Relaxed structures: Fe2Pd

One point defect at a time was put into Fe2Pd: Fe vacancy; Pd-on-Fe antisite; Fe-on-Pd antisite. The perfect cell has 24 atoms. Its lattice was held, and the atoms relaxed.

Fe2Pd (Fd-3m), spin-polarized, relaxed in r2SCAN (VASP):
{"group": "Fd-3m", "origin": 2, "cell": {"a": 6.795}, "sites": [["Fe", "16c", 0, 0, 0], ["Pd", "8b", 0.125, 0.125, 0.625]]}

A neutral Fe vacancy in Fe2Pd (Fd-3m), 24-atom cell, spin-polarized, relaxed in r2SCAN (VASP):
{"group": "R-3m", "cell": {"a": 9.609, "c": 11.769}, "sites": [["Fe", "9e", 0, 0.5, 0], ["Fe", "18g", 0, 0.2503, 0.5], ["Fe", "18h", 0.0829, 0.1658, 0.1504], ["Pd", "6c", 0, 0, 0.3713], ["Pd", "18h", 0.0066, 0.5033, 0.3776]]}

A neutral Fe vacancy in Fe2Pd (Fd-3m), 24-atom cell, spin-polarized, relaxed in PBEsol (VASP):
{"group": "R-3m", "cell": {"a": 9.408, "c": 11.522}, "sites": [["Fe", "9e", 0, 0.5, 0], ["Fe", "18g", 0, 0.2495, 0.5], ["Fe", "18h", 0.0826, 0.1653, 0.1554], ["Pd", "6c", 0, 0, 0.3723], ["Pd", "18h", 0.0043, 0.5021, 0.3772]]}

A neutral Pd-on-Fe antisite in Fe2Pd (Fd-3m), 24-atom cell, spin-polarized, relaxed in r2SCAN (VASP):
{"group": "R-3m", "cell": {"a": 9.609, "c": 11.769}, "sites": [["Fe", "9e", 0, 0.5, 0], ["Fe", "18g", 0, 0.2493, 0.5], ["Fe", "18h", 0.0847, 0.1695, 0.1698], ["Pd", "3a", 0, 0, 0], ["Pd", "6c", 0, 0, 0.3757], ["Pd", "18h", 0.0055, 0.5028, 0.3761]]}

A neutral Pd-on-Fe antisite in Fe2Pd (Fd-3m), 24-atom cell, spin-polarized, relaxed in PBEsol (VASP):
{"group": "R-3m", "cell": {"a": 9.408, "c": 11.522}, "sites": [["Fe", "9e", 0, 0.5, 0], ["Fe", "18g", 0, 0.2495, 0.5], ["Fe", "18h", 0.0848, 0.1697, 0.1712], ["Pd", "3a", 0, 0, 0], ["Pd", "6c", 0, 0, 0.3767], ["Pd", "18h", 0.0046, 0.5023, 0.3761]]}

A neutral Fe-on-Pd antisite in Fe2Pd (Fd-3m), 24-atom cell, spin-polarized, relaxed in r2SCAN (VASP):
{"group": "P-43m", "cell": {"a": 6.795}, "sites": [["Fe", "1a", 0, 0, 0], ["Fe", "4e", 0.3754, 0.3754, 0.3754], ["Fe", "12i", 0.1244, 0.1244, 0.3722], ["Pd", "3c", 0, 0.5, 0.5], ["Pd", "4e", 0.2492, 0.2492, 0.7508]]}

A neutral Fe-on-Pd antisite in Fe2Pd (Fd-3m), 24-atom cell, spin-polarized, relaxed in PBEsol (VASP):
{"group": "P-43m", "cell": {"a": 6.652}, "sites": [["Fe", "1a", 0, 0, 0], ["Fe", "4e", 0.375, 0.375, 0.375], ["Fe", "12i", 0.1236, 0.1236, 0.3721], ["Pd", "3c", 0, 0.5, 0.5], ["Pd", "4e", 0.2499, 0.2499, 0.7501]]}
